Computed properties of LuTi2TaO8 (I-4m2)

LuTi2TaO8 was derived from LaTi2TaO8 (I-4m2; itself made from ZrSiO4 by substitution) by replacing La by Lu.

Structure relaxed by r2SCAN in our DFT code. Also run on that structure: the hybrid HSE06 (VASP).

Computing times, on virtual CPUs of a shared AMD EPYC server
Method | k-points | One run
r2SCAN (our DFT code) | 6×6×6 | 62 s on 1 CPU
r2SCAN+D3(BJ)-ATM (our DFT code) | 6×6×6 | 2 min on 1 CPU
mTASK (VASP) | 6×6×6 | not given
DD-r2SCANH (VASP) | 3×3×3 | not given
HSE06 (VASP) | 3×3×3 | not given
HSE06+BSE (VASP) | 5×5×5 | not given
One run is the wall time to compute the 12-atom cell from scratch, at fixed geometry with those k-points, plus any analysis of its bands, orbitals and charges, which differs between methods. One run of DD-r2SCANH (VASP) leaves out the run for its permittivity. The time of a method with +BSE in its name includes its semilocal bands and screening, but not the run whose gap it borrows.

For the thermal conductivity, force constants were fitted to randomly displaced supercells, with k-meshes of their own, for the phonons' Boltzmann equation with three-phonon, four-phonon and isotope scattering. The crystal is perfect, ordered and at its 0 K volume, and conduction and scattering by electrons are left out. With r2SCAN or PBEsol, half of about 90 measured crystals came within a fifth and nine in ten within a factor of 2, not counting the softest and most anharmonic, for which no value is given. Heat that tunnels between modes is added, by Wigner's formula. Where vibrations are sensitive to thermal motion, as here, PBEsol has typically come out a sixth too low. A learned potential lacks long-range dipole forces, and is typically 10 to 25% from DFT.

data_LuTi2TaO8
_symmetry_space_group_name_H-M 'I-4m2'
_symmetry_Int_Tables_number 119
_cell_length_a 6.804
_cell_length_b 6.804
_cell_length_c 6.315
_cell_angle_alpha 90
_cell_angle_beta 90
_cell_angle_gamma 90
loop_
_atom_site_label
_atom_site_fract_x
_atom_site_fract_y
_atom_site_fract_z
O1 0 0.2063 0.321
O2 0.3185 0 0.0424
Ti1 0 0 0.5
Ti2 0.5 0 0.25
Lu1 0 0 0
Ta1 0 0.5 0.25

Band gap (eV): r2SCAN gives 3.19, HSE06 gives 4.34
Formation energy (eV/atom): r2SCAN gives −3.271
Volume per atom (Å³): r2SCAN gives 12.18
Mean lattice thermal conductivity at 300 K (W/(m K)): r2SCAN gives 2.95

In r2SCAN the gap is direct; the valence edge is mainly O p; the conduction edge is mainly Ti d and Ta d. Excitons were added by the Bethe-Salpeter equation (HSE06+BSE, in VASP), on PBEsol bands moved rigidly to the gap of HSE06. The equation's k-mesh and limited bands can put its refractive index 5% off, or 10% near the absorption edge. HSE06's gap is often 1 to 3 eV too narrow in a wide-gap crystal, and about 1 eV in a thin film, which puts the excitons too low by as much, and an index up to 15% too high. In HSE06+BSE, the mean refractive index at 589 nm is 2.31.

At 0 K, r2SCAN finds no imaginary vibration at the zone centre.